Crystal record: AgGaSeS (P-4m2)

This crystal was built from AgGaSe2 (P-4m2) by making a 2 + 2 superlattice of Se and S (001) planes.

HSE06: hybrid DFT (our DFT code), gave the structure
r2SCAN: meta-GGA DFT (our DFT code), relaxed for itself
SevenNet-0+D3(BJ): machine-learned potential, relaxed for itself
B3LYP: hybrid DFT (VASP), at the HSE06 geometry

Computing times, on virtual CPUs of a shared Intel Xeon server
Method | k-points | One run
HSE06 (our DFT code) | 6×6×2 | 2.6 min on 2 CPUs
r2SCAN (our DFT code) | 6×6×2 | 66 s on 1 CPU
B3LYP (VASP) | 4×4×1 | not given
SevenNet-0+D3(BJ) | n/a | under 1 s on 1 CPU
One run is the wall time to compute the 8-atom cell from scratch, at fixed geometry with those k-points, plus any analysis of its bands, orbitals and charges, which differs between methods.

The formation energy's elemental references include the S8 molecule. B3LYP is a global hybrid with parameters that were fitted to molecules.

Property | HSE06 | r2SCAN | SevenNet-0+D3(BJ) | B3LYP
Band gap (eV) | 1.17 | 0.61 | n/a | 1.47
Formation energy (eV/atom) | −0.571 | −0.556 | −0.479 | n/a
Volume per atom (Å³) | 23.33 | 23.08 | 22.78 | n/a
Bulk modulus (GPa) | 60 | 63 | 60 | n/a
Harmonic-mean electron mass (m_e) | n/a | 0.116 | n/a | n/a
Shear modulus (GPa) | 22 | 20 | 15 | n/a
Debye temperature from elasticity (K) | 240 | 230 | 197 | n/a

In HSE06 the gap is nearly direct in this ordered cell. PBEsol in our DFT code disagrees on the band gap, giving 0.08 eV.

At 0 K, PBEsol in our DFT code finds no imaginary vibration at the zone centre.

The crystal is tetragonal (P-4m2). Its primitive cell in POSCAR format:
AgGaSeS
1.0
3.8644 0 0
0 3.8644 0
0 0 12.5003
Ga S Se Ag
2 2 2 2
Direct
0.5 0.5 0.25
0.5 0.5 0.75
0 0.5 0.1465
0.5 0 0.3535
0 0.5 0.6336
0.5 0 0.8664
0 0 0.0124
0 0 0.4876

Ag has 2 S at 2.56 and 2 Se at 2.66 Å.